Relaxed structures: HfOs

In strained HfOs, one Hf atom in 16 was replaced by Zr or Nb. All runs used one cell of 32 atoms, in which the atoms and the lattice normal to the strained plane relaxed.

Zr substituting for Hf in HfOs (R-3m), under +2% of biaxial strain in the (111) plane, 1 in 16, relaxed in PBE (VASP):
{"group": "R-3m", "cell": {"a": 9.389, "c": 22.229}, "sites": [["Hf", "3b", 0, 0, 0.5], ["Hf", "6c", 0, 0, 0.25], ["Hf", "9d", 0, 0.5, 0.5], ["Hf", "9e", 0, 0.5, 0], ["Hf", "18h", 0.0006, 0.5003, 0.2499], ["Os", "6c", 0, 0, 0.1253], ["Os", "6c", 0, 0, 0.375], ["Os", "18h", 0.0001, 0.5, 0.125], ["Os", "18h", 0.0009, 0.5005, 0.3751], ["Zr", "3a", 0, 0, 0]]}

Nb substituting for Hf in HfOs (R-3m), under +2% of biaxial strain in the (111) plane, 1 in 16, relaxed in PBE (VASP):
{"group": "R-3m", "cell": {"a": 9.389, "c": 22.153}, "sites": [["Hf", "3b", 0, 0, 0.5], ["Hf", "6c", 0, 0, 0.2499], ["Hf", "9d", 0, 0.5, 0.5], ["Hf", "9e", 0, 0.5, 0], ["Hf", "18h", 0, 0.5, 0.75], ["Nb", "3a", 0, 0, 0], ["Os", "6c", 0, 0, 0.1234], ["Os", "6c", 0, 0, 0.3747], ["Os", "18h", 0.0007, 0.5003, 0.8751], ["Os", "18h", 0.0034, 0.5017, 0.6254]]}
